Relaxed structures: IrO2

In IrO2, one Ir atom in 8 was replaced by Cr, Fe or Sb. All runs used one cell of 24 atoms, in which the atoms and the lattice relaxed.

Cr substituting for Ir in IrO2 (P42/mnm), 1 in 8, spin-polarized, relaxed in PBEsol (VASP):
{"group": "Immm", "cell": {"a": 6.331, "b": 6.333, "c": 12.531}, "sites": [["Cr", "2d", 0, 0.5, 0], ["Ir", "2b", 0, 0.5, 0.5], ["Ir", "4i", 0, 0, 0.124], ["Ir", "4i", 0, 0, 0.3751], ["Ir", "4j", 0, 0.5, 0.2472], ["O", "4g", 0, 0.1965, 0], ["O", "4h", 0, 0.192, 0.5], ["O", "8l", 0, 0.1919, 0.2493], ["O", "8m", 0.1898, 0.5, 0.1205], ["O", "8m", 0.1916, 0.5, 0.3745]]}

Fe substituting for Ir in IrO2 (P42/mnm), 1 in 8, spin-polarized, relaxed in PBEsol (VASP):
{"group": "Immm", "cell": {"a": 6.303, "b": 6.319, "c": 12.509}, "sites": [["Fe", "2d", 0, 0.5, 0], ["Ir", "2b", 0, 0.5, 0.5], ["Ir", "4i", 0, 0, 0.1239], ["Ir", "4i", 0, 0, 0.3757], ["Ir", "4j", 0, 0.5, 0.2462], ["O", "4g", 0, 0.1983, 0], ["O", "4h", 0, 0.1924, 0.5], ["O", "8l", 0, 0.1919, 0.2492], ["O", "8m", 0.1884, 0.5, 0.1199], ["O", "8m", 0.1912, 0.5, 0.374]]}

Sb substituting for Ir in IrO2 (P42/mnm), 1 in 8, relaxed in PBEsol (VASP):
{"group": "Immm", "cell": {"a": 6.372, "b": 6.407, "c": 12.688}, "sites": [["Ir", "2b", 0, 0.5, 0.5], ["Ir", "4i", 0, 0, 0.1249], ["Ir", "4i", 0, 0, 0.3727], ["Ir", "4j", 0, 0.5, 0.2516], ["O", "4e", 0.1911, 0, 0], ["O", "4f", 0.1884, 0, 0.5], ["O", "8l", 0, 0.3078, 0.3758], ["O", "8l", 0, 0.3086, 0.1263], ["O", "8m", 0.1921, 0, 0.2486], ["Sb", "2d", 0, 0.5, 0]]}
